Relaxed structures: CrMoCN

Films of CrMoCN with (11-20) faces were cut to different thicknesses. Each has the bulk's composition, and bare surfaces. The in-plane lattice was held at the bulk's, and all atoms relaxed.

CrMoCN (P3m1), relaxed in r2SCAN:
{"group": "P3m1", "cell": {"a": 2.8, "c": 10.818}, "sites": [["C", "1b", "1/3", "2/3", 0.1238], ["C", "1b", "1/3", "2/3", 0.3577], ["Cr", "1a", 0, 0, 0.0073], ["Cr", "1a", 0, 0, 0.2423], ["Mo", "1a", 0, 0, 0.4907], ["Mo", "1a", 0, 0, 0.7588], ["N", "1c", "2/3", "1/3", 0.6329], ["N", "1c", "2/3", "1/3", 0.8864]]}

CrMoCN (P3m1), relaxed in PBEsol:
{"group": "P3m1", "cell": {"a": 2.781, "c": 10.774}, "sites": [["C", "1b", "1/3", "2/3", 0.1241], ["C", "1b", "1/3", "2/3", 0.358], ["Cr", "1a", 0, 0, 0.0069], ["Cr", "1a", 0, 0, 0.2424], ["Mo", "1a", 0, 0, 0.4914], ["Mo", "1a", 0, 0, 0.7586], ["N", "1c", "2/3", "1/3", 0.632], ["N", "1c", "2/3", "1/3", 0.8865]]}

The (11-20) surface of CrMoCN (P3m1), 4.2 Å film, relaxed in r2SCAN:
24
Lattice="10.8183 0 0 0 4.8499 0 0 0 15.781" pbc="T T F"
N 1.177 3.895 6.522
N 4.039 3.968 6.503
C 6.845 0.908 6.611
Mo 5.462 2.476 6.608
Mo 2.63 2.555 6.629
C 9.543 0.944 6.675
Cr 8.194 2.22 6.686
Cr 10.787 2.468 6.743
Mo 2.636 0.017 7.891
Cr 8.165 0.01 7.891
N 1.209 1.542 7.891
N 4.1 1.57 7.891
C 6.909 3.246 7.891
C 9.458 3.279 7.891
Mo 5.465 4.835 7.891
Cr 10.75 4.831 7.891
Cr 10.787 2.468 9.038
C 9.543 0.944 9.106
Cr 8.194 2.22 9.095
C 6.845 0.908 9.17
Mo 5.462 2.476 9.173
Mo 2.63 2.555 9.152
N 1.177 3.895 9.259
N 4.039 3.968 9.279

The (11-20) surface of CrMoCN (P3m1), 4.2 Å film, relaxed in PBEsol:
24
Lattice="10.7744 0 0 0 4.8168 0 0 0 15.781" pbc="T T F"
N 1.181 3.883 6.54
N 4.024 3.941 6.516
C 6.825 0.901 6.622
Mo 5.434 2.444 6.609
Mo 2.62 2.534 6.628
C 9.5 0.939 6.691
Cr 8.158 2.223 6.683
Cr 10.745 2.447 6.744
Mo 2.625 0.01 7.891
Cr 8.133 0.013 7.891
N 1.211 1.537 7.891
N 4.07 1.56 7.891
C 6.876 3.219 7.891
C 9.413 3.254 7.891
Mo 5.436 4.799 7.891
Cr 10.718 4.786 7.891
Cr 10.745 2.447 9.037
C 9.5 0.939 9.09
Cr 8.158 2.223 9.098
C 6.825 0.901 9.159
Mo 5.434 2.444 9.172
Mo 2.62 2.534 9.153
N 1.181 3.883 9.241
N 4.024 3.941 9.265

The (11-20) surface of CrMoCN (P3m1), 5.6 Å film, relaxed in r2SCAN:
32
Lattice="10.8183 0 0 0 4.8499 0 0 0 17.1716" pbc="T T F"
N 1.156 3.884 6.496
N 4.024 3.958 6.483
C 6.881 0.936 6.623
Mo 2.626 2.517 6.569
C 9.566 0.972 6.665
Cr 8.194 2.266 6.746
Mo 5.442 2.438 6.666
Cr 10.786 2.457 6.896
Cr 10.76 4.846 7.697
N 3.97 1.586 7.844
Mo 2.633 4.812 7.82
Mo 5.473 4.834 7.784
Cr 8.174 0.014 7.875
N 1.291 1.555 7.864
C 6.907 3.262 7.863
C 9.481 3.311 7.912
C 6.907 0.837 9.309
C 9.481 0.886 9.26
Cr 8.174 2.439 9.297
N 1.291 3.98 9.307
N 3.97 4.011 9.328
Mo 2.633 2.387 9.351
Mo 5.473 2.409 9.388
Cr 10.76 2.421 9.475
Cr 10.786 0.032 10.275
Cr 8.194 4.691 10.425
Mo 5.442 0.013 10.506
C 6.881 3.361 10.549
C 9.566 3.397 10.506
Mo 2.626 0.092 10.602
N 1.156 1.459 10.675
N 4.024 1.533 10.688

The (11-20) surface of CrMoCN (P3m1), 5.6 Å film, relaxed in PBEsol:
32
Lattice="10.7744 0 0 0 4.8168 0 0 0 17.1716" pbc="T T F"
N 1.154 3.866 6.528
N 4.019 3.931 6.489
C 6.856 0.928 6.63
Mo 2.609 2.502 6.588
C 9.514 0.961 6.694
Cr 8.165 2.267 6.745
Mo 5.424 2.419 6.661
Cr 10.743 2.43 6.89
N 3.966 1.58 7.849
Mo 2.627 4.781 7.821
Mo 5.444 4.804 7.792
Cr 10.724 4.806 7.75
Cr 8.142 0.014 7.878
N 1.282 1.544 7.877
C 6.871 3.235 7.874
C 9.432 3.282 7.925
C 9.432 0.874 9.246
C 6.871 0.826 9.297
Cr 8.142 2.422 9.294
N 1.282 3.953 9.295
N 3.966 3.989 9.322
Mo 2.627 2.373 9.35
Mo 5.444 2.396 9.38
Cr 10.724 2.398 9.421
Cr 10.743 0.021 10.281
Cr 8.165 4.675 10.426
Mo 5.424 0.011 10.511
C 6.856 3.336 10.542
C 9.514 3.369 10.478
Mo 2.609 0.094 10.584
N 1.154 1.458 10.644
N 4.019 1.523 10.683

The (11-20) surface of CrMoCN (P3m1), 7.0 Å film, relaxed in r2SCAN:
40
Lattice="10.8183 0 0 0 4.8499 0 0 0 18.5621" pbc="T T F"
Mo 2.629 2.533 6.525
N 1.154 3.893 6.488
N 4.016 3.948 6.455
C 6.883 0.923 6.615
C 9.545 0.97 6.638
Mo 5.481 2.478 6.592
Cr 8.166 2.253 6.688
Cr 10.762 2.491 6.832
Cr 10.751 0.075 7.674
N 3.985 1.592 7.814
Mo 2.624 4.826 7.82
Mo 5.469 4.847 7.757
Cr 8.174 0 7.931
N 1.258 1.574 7.87
C 6.916 3.245 7.88
C 9.497 3.288 7.927
C 6.907 0.795 9.281
C 9.523 0.799 9.281
Cr 10.769 2.248 9.281
Mo 2.64 2.404 9.281
Mo 5.462 2.371 9.281
Cr 8.17 2.442 9.281
N 1.35 4.026 9.281
N 3.972 4.037 9.281
Cr 8.174 0 10.632
C 9.497 3.288 10.635
N 1.258 1.574 10.692
N 3.985 1.592 10.748
C 6.916 3.245 10.682
Mo 2.624 4.826 10.742
Mo 5.469 4.847 10.806
Cr 10.751 0.075 10.888
Cr 10.762 2.491 11.73
C 6.883 0.923 11.947
C 9.545 0.97 11.924
Cr 8.166 2.253 11.874
Mo 2.629 2.533 12.037
Mo 5.481 2.478 11.97
N 1.154 3.893 12.074
N 4.016 3.948 12.107

The (11-20) surface of CrMoCN (P3m1), 7.0 Å film, relaxed in PBEsol:
40
Lattice="10.7744 0 0 0 4.8168 0 0 0 18.5621" pbc="T T F"
Mo 2.611 2.51 6.538
N 1.155 3.878 6.522
N 4.008 3.922 6.476
C 6.863 0.922 6.64
Mo 5.449 2.446 6.599
C 9.495 0.964 6.689
Cr 8.146 2.264 6.706
Cr 10.727 2.46 6.837
Cr 10.717 0.047 7.736
N 3.971 1.583 7.819
Mo 2.614 4.792 7.824
Mo 5.44 4.811 7.781
Cr 8.143 0.002 7.933
N 1.258 1.564 7.88
C 6.878 3.221 7.889
C 9.45 3.26 7.949
C 6.871 0.791 9.281
C 9.47 0.795 9.281
Cr 10.733 2.265 9.281
Mo 2.632 2.387 9.281
Mo 5.438 2.371 9.281
Cr 8.137 2.419 9.281
N 1.328 4.001 9.281
N 3.961 4.015 9.281
Cr 8.143 0.002 10.629
C 9.45 3.26 10.613
N 1.258 1.564 10.682
N 3.971 1.583 10.743
C 6.878 3.221 10.673
Mo 2.614 4.792 10.738
Cr 10.717 0.047 10.826
Mo 5.44 4.811 10.781
Cr 10.727 2.46 11.725
C 6.863 0.922 11.922
C 9.495 0.964 11.874
Cr 8.146 2.264 11.856
Mo 5.449 2.446 11.964
Mo 2.611 2.51 12.024
N 1.155 3.878 12.04
N 4.008 3.922 12.086
